Relaxed structures: CaCuBi

In CaCuBi, one Bi atom in 8 was replaced by Sn or Sb. All runs used one cell of 24 atoms, in which the atoms and the lattice relaxed.

CaCuBi (P4/nmm), relaxed in HSE06:
{"group": "P4/nmm", "origin": 2, "cell": {"a": 4.587, "c": 7.054}, "sites": [["Bi", "2c", 0.25, 0.25, 0.7666], ["Ca", "2c", 0.25, 0.25, 0.2977], ["Cu", "2a", 0.25, 0.75, 0]]}

CaCuBi (P4/nmm), relaxed in HSEsol:
{"group": "P4/nmm", "origin": 2, "cell": {"a": 4.533, "c": 6.961}, "sites": [["Bi", "2c", 0.25, 0.25, 0.7673], ["Ca", "2c", 0.25, 0.25, 0.2972], ["Cu", "2a", 0.25, 0.75, 0]]}

Sn substituting for Bi in CaCuBi (P4/nmm), 1 in 8, relaxed in r2SCAN:
{"group": "I4mm", "cell": {"a": 9.096, "c": 14.08}, "sites": [["Bi", "2a", 0, 0, 0.8803], ["Bi", "4b", 0, 0.5, 0.3913], ["Bi", "8c", 0.2498, 0.2498, 0.6155], ["Ca", "2a", 0, 0, 0.1531], ["Ca", "2a", 0, 0, 0.651], ["Ca", "4b", 0, 0.5, 0.1449], ["Ca", "8c", 0.2476, 0.2476, 0.3525], ["Cu", "8d", 0, 0.227, 0.4973], ["Cu", "8d", 0, 0.2407, 0.0004], ["Sn", "2a", 0, 0, 0.3803]]}

Sn substituting for Bi in CaCuBi (P4/nmm), 1 in 8, relaxed in PBEsol:
{"group": "I4mm", "cell": {"a": 9.0, "c": 13.951}, "sites": [["Bi", "2a", 0, 0, 0.8785], ["Bi", "4b", 0, 0.5, 0.3912], ["Bi", "8c", 0.25, 0.25, 0.6156], ["Ca", "2a", 0, 0, 0.1541], ["Ca", "2a", 0, 0, 0.6494], ["Ca", "4b", 0, 0.5, 0.1451], ["Ca", "8c", 0.2474, 0.2474, 0.3525], ["Cu", "8d", 0, 0.2313, 0.4976], ["Cu", "8d", 0, 0.2396, 0.0002], ["Sn", "2a", 0, 0, 0.3819]]}

Sn substituting for Bi in CaCuBi (P4/nmm), 1 in 8, relaxed in HSE06:
{"group": "I4mm", "cell": {"a": 9.128, "c": 14.171}, "sites": [["Bi", "2a", 0, 0, 0.8805], ["Bi", "4b", 0, 0.5, 0.3887], ["Bi", "8c", 0.2499, 0.2499, 0.1158], ["Ca", "2a", 0, 0, 0.1561], ["Ca", "2a", 0, 0, 0.65], ["Ca", "4b", 0, 0.5, 0.1477], ["Ca", "8c", 0.2474, 0.2474, 0.3505], ["Cu", "8d", 0, 0.2354, 0.4975], ["Cu", "8d", 0, 0.2435, 0.0001], ["Sn", "2a", 0, 0, 0.3847]]}

Sn substituting for Bi in CaCuBi (P4/nmm), 1 in 8, relaxed in HSEsol:
{"group": "I4mm", "cell": {"a": 9.017, "c": 13.993}, "sites": [["Bi", "2a", 0, 0, 0.8805], ["Bi", "4b", 0, 0.5, 0.3894], ["Bi", "8c", 0.2499, 0.2499, 0.1153], ["Ca", "2a", 0, 0, 0.1558], ["Ca", "2a", 0, 0, 0.6496], ["Ca", "4b", 0, 0.5, 0.1476], ["Ca", "8c", 0.2473, 0.2473, 0.3507], ["Cu", "8d", 0, 0.2358, 0.4977], ["Cu", "8d", 0, 0.2431, 0.0001], ["Sn", "2a", 0, 0, 0.3849]]}

Sb substituting for Bi in CaCuBi (P4/nmm), 1 in 8, relaxed in r2SCAN:
{"group": "I4mm", "cell": {"a": 9.112, "c": 13.994}, "sites": [["Bi", "2a", 0, 0, 0.8778], ["Bi", "4b", 0, 0.5, 0.3891], ["Bi", "8c", 0.2499, 0.2499, 0.6163], ["Ca", "2a", 0, 0, 0.1527], ["Ca", "2a", 0, 0, 0.6506], ["Ca", "4b", 0, 0.5, 0.1436], ["Ca", "8c", 0.2487, 0.2487, 0.3529], ["Cu", "8d", 0, 0.2334, 0.4985], ["Cu", "8d", 0, 0.2381, 0.0001], ["Sb", "2a", 0, 0, 0.3821]]}

Sb substituting for Bi in CaCuBi (P4/nmm), 1 in 8, relaxed in PBEsol:
{"group": "I4mm", "cell": {"a": 9.01, "c": 13.869}, "sites": [["Bi", "2a", 0, 0, 0.8768], ["Bi", "4b", 0, 0.5, 0.3889], ["Bi", "8c", 0.2499, 0.2499, 0.1165], ["Ca", "2a", 0, 0, 0.1533], ["Ca", "2a", 0, 0, 0.6495], ["Ca", "4b", 0, 0.5, 0.144], ["Ca", "8c", 0.2483, 0.2483, 0.3529], ["Cu", "8d", 0, 0.2359, 0.4986], ["Cu", "8d", 0, 0.2382, 0.9999], ["Sb", "2a", 0, 0, 0.3829]]}

Sb substituting for Bi in CaCuBi (P4/nmm), 1 in 8, relaxed in HSE06:
{"group": "I4mm", "cell": {"a": 9.143, "c": 14.1}, "sites": [["Bi", "2a", 0, 0, 0.8804], ["Bi", "4b", 0, 0.5, 0.3859], ["Bi", "8c", 0.25, 0.25, 0.6167], ["Ca", "2a", 0, 0, 0.1536], ["Ca", "2a", 0, 0, 0.6515], ["Ca", "4b", 0, 0.5, 0.1471], ["Ca", "8c", 0.2487, 0.2487, 0.3507], ["Cu", "8d", 0, 0.2404, 0.4986], ["Cu", "8d", 0, 0.2443, 0.9999], ["Sb", "2a", 0, 0, 0.3848]]}

Sb substituting for Bi in CaCuBi (P4/nmm), 1 in 8, relaxed in HSEsol:
{"group": "I4mm", "cell": {"a": 9.033, "c": 13.917}, "sites": [["Bi", "2a", 0, 0, 0.8802], ["Bi", "4b", 0, 0.5, 0.3869], ["Bi", "8c", 0.25, 0.25, 0.6163], ["Ca", "2a", 0, 0, 0.1535], ["Ca", "2a", 0, 0, 0.6511], ["Ca", "4b", 0, 0.5, 0.1467], ["Ca", "8c", 0.2487, 0.2487, 0.351], ["Cu", "8d", 0, 0.2399, 0.4986], ["Cu", "8d", 0, 0.2435, 0.9999], ["Sb", "2a", 0, 0, 0.3847]]}
